Crystal record: V4Al5Ga (P-1)

V4Al5Ga was built from V2Al3 (C2/m) by replacing 16.7% of the Al by Ga in an ordered pattern.

r2SCAN: meta-GGA DFT (VASP), gave the structure
PBEsol: plane-wave DFT (GPAW), relaxed for itself
PET-MAD-S 1.6: machine-learned potential, relaxed for itself

Computing times, on virtual CPUs of a shared Intel Xeon server
Method | k-points | One run
r2SCAN (VASP) | 7×7×5 | not given
r2SCAN (GPAW) | 7×7×5 | 5.4 min on 8 CPUs
PBEsol (GPAW) | 7×7×5 | 2.9 min on 6 CPUs
v2-sregTM (VASP) | 7×7×5 | not given
PET-MAD-S 1.6 | n/a | under 1 s on 1 CPU
One run is the wall time to compute the 10-atom cell from scratch, at fixed geometry with those k-points, plus any analysis of its bands, orbitals and charges, which differs between methods.

The density of states is a broadened average over interpolated bands, and can be 20% or more from the value at the Fermi level itself. The k-mesh alone can make changes of about 3% in the density of states, so its trend here is hardly resolved.

Formation energy (eV/atom): r2SCAN gives −0.272, PBEsol gives −0.222, PET-MAD-S 1.6 gives −0.257
Volume per atom (Å³): r2SCAN gives 14.32, PBEsol gives 14.32, PET-MAD-S 1.6 gives 14.42
Bulk modulus (GPa): PET-MAD-S 1.6 gives 132
Density of states within 0.4 eV of E_F (states/eV per atom): r2SCAN gives 0.42, PBEsol gives 0.51

It has no band gap in r2SCAN, and the states at the Fermi level are mainly V d.

At 0 K, PET-MAD-S 1.6 finds no imaginary vibration in a supercell of 80 atoms. Its r2SCAN energy of mixing from V2Al3 and V2Ga3 in the C2/m structure is −4 meV/atom.

data_V4Al5Ga
_symmetry_space_group_name_H-M 'P-1'
_symmetry_Int_Tables_number 2
_cell_length_a 4.884
_cell_length_b 4.921
_cell_length_c 6.765
_cell_angle_alpha 69.9
_cell_angle_beta 69.73
_cell_angle_gamma 84.69
loop_
_atom_site_label
_atom_site_fract_x
_atom_site_fract_y
_atom_site_fract_z
Ga1 0 0 0
Al1 0 0 0.5
Al2 0.5895 0.2191 0.2974
Al3 0.4063 0.7802 0.2029
V1 0.1675 0.3852 0.1108
V2 0.1674 0.3883 0.6122